Relaxed structures: Li2TlAsS4

In Li2TlAsS4, every S atom was replaced by O, Se or Te. Each began in the structure of Li2TlAsS4, and the atoms and the lattice relaxed within its symmetry.

Li2TlAsO4 (I-42m), relaxed in HSE06 (our DFT code):
{"group": "I-42m", "cell": {"a": 5.368, "c": 7.497}, "sites": [["As", "2b", 0, 0, 0.5], ["Li", "4d", 0, 0.5, 0.25], ["O", "8i", 0.1782, 0.1782, 0.3635], ["Tl", "2a", 0, 0, 0]]}

Li2TlAsO4 (I-42m), relaxed in PBEsol (Quantum ESPRESSO):
{"group": "I-42m", "cell": {"a": 5.348, "c": 7.379}, "sites": [["As", "2b", 0, 0, 0.5], ["Li", "4d", 0, 0.5, 0.25], ["O", "8i", 0.1804, 0.1804, 0.3601], ["Tl", "2a", 0, 0, 0]]}

Li2TlAsSe4 (I-42m), relaxed in HSE06 (our DFT code):
{"group": "I-42m", "cell": {"a": 6.949, "c": 8.59}, "sites": [["As", "2b", 0, 0, 0.5], ["Li", "4d", 0, 0.5, 0.25], ["Se", "8i", 0.1948, 0.1948, 0.3465], ["Tl", "2a", 0, 0, 0]]}

Li2TlAsTe4 (I-42m), unstable to distortion according to a learned potential, relaxed in PBEsol (Quantum ESPRESSO):
{"group": "I-42m", "cell": {"a": 7.448, "c": 8.409}, "sites": [["As", "2b", 0, 0, 0.5], ["Li", "4d", 0, 0.5, 0.25], ["Te", "8i", 0.2082, 0.2082, 0.3352], ["Tl", "2a", 0, 0, 0]]}

Li2TlAsTe4 (I-42m), unstable to distortion according to a learned potential, relaxed in r2SCAN (our DFT code):
{"group": "I-42m", "cell": {"a": 7.534, "c": 8.892}, "sites": [["As", "2b", 0, 0, 0.5], ["Li", "4d", 0, 0.5, 0.25], ["Te", "8i", 0.2024, 0.2024, 0.3412], ["Tl", "2a", 0, 0, 0]]}

Li2TlAsTe4 (I-42m), unstable to distortion according to a learned potential, relaxed in LDA (SIESTA) (doubtful: it relaxed to a cell whose proportions differ from the given one's by over 8%):
{"group": "I-42m", "cell": {"a": 7.413, "c": 8.181}, "sites": [["As", "2b", 0, 0, 0.5], ["Li", "4d", 0, 0.5, 0.25], ["Te", "8i", 0.2126, 0.2126, 0.3321], ["Tl", "2a", 0, 0, 0]]}

Li2TlAsSe4 (I-42m), held on the lattice of Li2TlAsS4, relaxed in HSE06 (our DFT code):
{"group": "I-42m", "cell": {"a": 6.616, "c": 8.358}, "sites": [["As", "2b", 0, 0, 0.5], ["Li", "4d", 0, 0.5, 0.25], ["Se", "8i", 0.2025, 0.2025, 0.3442], ["Tl", "2a", 0, 0, 0]]}

Li2TlAsSe4 (I-42m), held on the lattice of Li2TlAsS4, relaxed in PBEsol (Quantum ESPRESSO):
{"group": "I-42m", "cell": {"a": 6.586, "c": 7.986}, "sites": [["As", "2b", 0, 0, 0.5], ["Li", "4d", 0, 0.5, 0.25], ["Se", "8i", 0.2094, 0.2094, 0.341], ["Tl", "2a", 0, 0, 0]]}

Li2TlAsSe4 (I-42m), held on the lattice of Li2TlAsS4, relaxed in r2SCAN (our DFT code):
{"group": "I-42m", "cell": {"a": 6.634, "c": 8.244}, "sites": [["As", "2b", 0, 0, 0.5], ["Li", "4d", 0, 0.5, 0.25], ["Se", "8i", 0.2043, 0.2043, 0.3441], ["Tl", "2a", 0, 0, 0]]}
